Relaxed structures: Ni3AgSn3

In Ni3AgSn3, every Ni atom was replaced by Co or Au. Each began in the structure of Ni3AgSn3, and the atoms and the lattice relaxed within its symmetry.

Ni3AgSn3 (Cm), relaxed in PBEsol (VASP):
{"group": "Cm", "cell": {"a": 12.017, "b": 4.085, "c": 5.052, "beta": 108.17}, "sites": [["Ag", "2a", 0.071, 0.5, 0.339], ["Ni", "2a", 0.0036, 0, 0.0118], ["Ni", "2a", 0.2193, 0, 0.3177], ["Ni", "2a", 0.289, 0.5, 0.661], ["Sn", "2a", 0.1582, 0, 0.7653], ["Sn", "2a", 0.3285, 0.5, 0.1881], ["Sn", "2a", 0.4304, 0, 0.7171]]}

Au3AgSn3 (Cm), held on the lattice of Ni3AgSn3, relaxed in PBEsol (VASP):
{"group": "Cm", "cell": {"a": 12.017, "b": 4.085, "c": 5.052, "beta": 108.17}, "sites": [["Ag", "2a", 0.0612, 0.5, 0.3422], ["Au", "2a", 0.0026, 0, 0.0109], ["Au", "2a", 0.224, 0, 0.2938], ["Au", "2a", 0.2778, 0.5, 0.6928], ["Sn", "2a", 0.1497, 0, 0.7422], ["Sn", "2a", 0.3438, 0.5, 0.2303], ["Sn", "2a", 0.441, 0, 0.6879]]}
